Relaxed structures: FeCo3

Films of FeCo3 with (110) faces were cut to different thicknesses. Each has the bulk's composition, and bare surfaces. Indices refer to the conventional cell of the ordered crystal (P4/mmm). On the cubic axes of the simpler crystal in which Fe and Co aren't told apart, (110) is of the type {100}. The in-plane lattice was held at the bulk's, and all atoms relaxed.

The (110) surface of FeCo3 (P4/mmm), 3.5 Å film, spin-polarized, relaxed in PBE (Quantum ESPRESSO):
8
Lattice="7.1375 0 0 0 3.5437 0 0 0 14.7687" pbc="T T F"
Fe 0 1.772 6.406
Co 1.75 0 6.609
Co 5.388 0 6.609
Co 3.569 1.772 6.595
Co 3.569 0 8.174
Co 1.75 1.772 8.16
Co 5.388 1.772 8.16
Fe 0 0 8.362

The (110) surface of FeCo3 (P4/mmm), 5.3 Å film, spin-polarized, relaxed in PBE (Quantum ESPRESSO):
12
Lattice="7.1375 0 0 0 3.5437 0 0 0 16.5374" pbc="T T F"
Co 1.808 0 6.549
Co 5.329 0 6.549
Fe 0 1.772 6.482
Co 3.569 1.772 6.562
Fe 0 0 8.269
Co 3.569 0 8.269
Co 1.817 1.772 8.269
Co 5.32 1.772 8.269
Co 1.808 0 9.988
Co 5.329 0 9.988
Co 3.569 1.772 9.975
Fe 0 1.772 10.056

The (110) surface of FeCo3 (P4/mmm), 7.1 Å film, spin-polarized, relaxed in PBE (Quantum ESPRESSO):
16
Lattice="7.1375 0 0 0 3.5437 0 0 0 18.3061" pbc="T T F"
Fe 0 1.772 6.461
Co 1.792 0 6.567
Co 5.345 0 6.567
Co 3.569 1.772 6.551
Fe 0 0 8.276
Co 3.569 0 8.262
Co 1.837 1.772 8.26
Co 5.3 1.772 8.26
Co 1.837 0 10.046
Co 5.3 0 10.046
Fe 0 1.772 10.03
Co 3.569 1.772 10.044
Co 1.792 1.772 11.739
Co 5.345 1.772 11.739
Fe 0 0 11.845
Co 3.569 0 11.755
